Computed properties of TaWMo6 (Pm)

This crystal was derived from NbWMo6 (Pm; itself made from Mo by substitution) by replacing Nb by Ta.

How was it computed?
Structure relaxed by PBEsol in the program GPAW. Also run on that structure: r2SCAN (Quantum ESPRESSO). Relaxed separately: the machine-learned potential SevenNet-l3i5 and PBE+rVV10L (VASP).

Computing times, on virtual CPUs of a shared server
Method | k-points | One run
PBEsol (GPAW) | 14×8×4 | 2.8 min on 8 CPUs
PBE+rVV10L (VASP) | 14×8×4 | not given
r2SCAN (Quantum ESPRESSO) | 14×8×4 | not given
SevenNet-l3i5 | n/a | under 1 s on 1 CPU
One run is the wall time to compute the 8-atom cell from scratch, at fixed geometry with those k-points, plus any analysis of its bands, orbitals and charges, which differs between methods.

The density of states is a broadened average over interpolated bands, and can be 20% or more from the value at the Fermi level itself.

Where are the atoms?
The crystal is monoclinic (Pm). Its primitive cell in extended XYZ format, in Å:
8
Lattice="2.7311 0 0.0061 0 4.4562 0 -0.8874 0 10.2735" pbc="T T T"
Ta -0.005 2.228 3.845
Mo -0.882 0 10.256
Mo 1.816 0 2.545
Mo 0.925 2.228 1.25
Mo 0.016 0 7.732
Mo 1.828 2.228 6.456
Mo 0.93 2.228 8.996
W 0.938 0 5.172

What does the calculation predict?
Method | Formation energy (eV/atom) | Volume per atom (Å³) | Bulk modulus (GPa) | Density of states at E_F (states/eV per atom)
PBEsol | −0.046 | 15.63 | n/a | 0.55
SevenNet-l3i5 | −0.079 | 16.14 | 268 | n/a
r2SCAN | n/a | n/a | n/a | 0.49
PBE+rVV10L | −0.044 | 15.96 | n/a | 0.55

It has no band gap in PBEsol, and the states at the Fermi level are mainly Mo d.

What is known of its stability?
At 0 K, SevenNet-l3i5 finds no imaginary vibration in a supercell of 64 atoms.